Computed properties of Sr2ZrRuO6 (Fm-3m)

This crystal was modelled from Sr2ZrNbO6 (Fm-3m) by replacing Nb by Ti, then replacing Ti by Ru.

r2SCAN: meta-GGA DFT (our DFT code), gave the structure
PBEsol: plane-wave DFT (our DFT code), relaxed for itself
MACE-MPA-0: machine-learned potential, relaxed for itself

Computing times, on virtual CPUs of a shared AMD EPYC server
Method | k-points | One run
r2SCAN (our DFT code) | 7×7×7 | 47 s on 1 CPU
r2SCAN (VASP) | 7×7×7 | not given
PBEsol (our DFT code) | 7×7×7 | 21 s on 1 CPU
r2SCAN+rVV10 (VASP) | 7×7×7 | not given
mTASK (VASP) | 7×7×7 | not given
MACE-MPA-0 | n/a | under 1 s on 1 CPU
One run is the wall time to compute the 10-atom cell from scratch, at fixed geometry with those k-points, plus any analysis of its bands, orbitals and charges, which differs between methods.

A machine-learned potential finds that this structure, once disturbed, distorts and gains at least 7 meV per atom. r2SCAN often misses the gap of magnetic compounds like this one. Bulk Sr2ZrRuO6 was computed with parallel spins. At its relaxed geometry under PBEsol, the lower of two antiparallel starts ends about 35 meV per magnetic atom higher, and no other order was tried.

Method | Formation energy (eV/atom) | Spin moment per atom (μB) | Volume per atom (Å³) | Bulk modulus (GPa)
r2SCAN | −2.815 | 0.20 | 13.10 | n/a
PBEsol | −2.625 | 0.20 | 12.90 | 181
MACE-MPA-0 | −2.651 | n/a | 13.60 | 158

It has no band gap in r2SCAN, and the states at the Fermi level are mainly Ru d. The hybrid HISS in our DFT code has no result, as its electronic state failed the program's own checks. The hybrid HSE06 in our DFT code has no result, as its electronic state failed the program's own checks.

At 0 K, PBEsol finds it unstable, with imaginary vibration at the zone centre (down to 126i cm⁻¹).

The crystal is cubic (Fm-3m). Its primitive cell in extended XYZ format, in Å:
10
Lattice="0 4.0307 4.0307 4.0307 0 4.0307 4.0307 4.0307 0" pbc="T T T"
O 2.061 4.031 4.031
O 6 4.031 4.031
O 4.031 2.061 4.031
O 4.031 6 4.031
O 4.031 4.031 2.061
O 4.031 4.031 6
Sr 2.015 2.015 2.015
Sr 6.046 6.046 6.046
Zr 0 0 0
Ru 4.031 4.031 4.031